Be2Cd2STe3 (P-4m2)

This crystal was derived from Be2Zn2STe3 (P-4m2; itself made from ZnTe by substitution) by replacing Zn by Cd.

The geometry is from r2SCAN (our DFT code, 500 eV cutoff) under symmetry constraints. Single-point runs followed with the hybrid HSE06 (VASP). Values from PBEsol (VASP) follow a separate relaxation.

Computing times, on virtual CPUs of a shared AMD EPYC server
Method | k-points | One run
r2SCAN (our DFT code) | 6×6×2 | 43 s on 1 CPU
PBEsol (VASP) | 6×6×2 | not given
MS0 (VASP) | 6×6×2 | not given
SCAN (VASP) | 6×6×2 | not given
HSE06 (VASP) | 4×4×1 | not given
DD-RSH-CAM (VASP) | 4×4×1 | not given
One run is the wall time to compute the 8-atom cell from scratch, at fixed geometry with those k-points, plus any analysis of its bands, orbitals and charges, which differs between methods. One run of DD-RSH-CAM (VASP) leaves out the run for its permittivity.

Spin-orbit coupling is left out of the properties listed below, though the crystal holds Te. The formation energy's elemental references include the S8 molecule.

data_Be2Cd2STe3
_symmetry_space_group_name_H-M 'P-4m2'
_symmetry_Int_Tables_number 115
_cell_length_a 4.124
_cell_length_b 4.124
_cell_length_c 12.234
_cell_angle_alpha 90
_cell_angle_beta 90
_cell_angle_gamma 90
loop_
_atom_site_label
_atom_site_fract_x
_atom_site_fract_y
_atom_site_fract_z
Be1 0.5 0 0.4149
S1 0.5 0.5 0.5
Cd1 0 0.5 0.1521
Te1 0.5 0.5 0
Te2 0 0 0.3051

Be has 2 S at 2.31 and 2 Te at 2.46 Å; Cd has 4 Te at 2.78 Å.

Property | Method and value
Band gap (eV) | r2SCAN gives 1.43, HSE06 gives 1.79, PBEsol gives 0.87
Formation energy (eV/atom) | r2SCAN gives −0.516, PBEsol gives −0.371
Volume per atom (Å³) | r2SCAN gives 26.01, PBEsol gives 25.31
Mean static permittivity | r2SCAN gives 21.4
Bulk modulus (GPa) | PBEsol gives 55
Harmonic-mean electron mass (m_e) | r2SCAN gives 0.164, PBEsol gives 0.125

In r2SCAN the gap is direct; the valence edge is mainly Te p; the conduction edge is mainly Cd s and Be p.

At 0 K, r2SCAN finds no imaginary vibration at the zone centre, though the machine-learned potential MACE-MPA-0 finds a vibration that is very soft or unstable.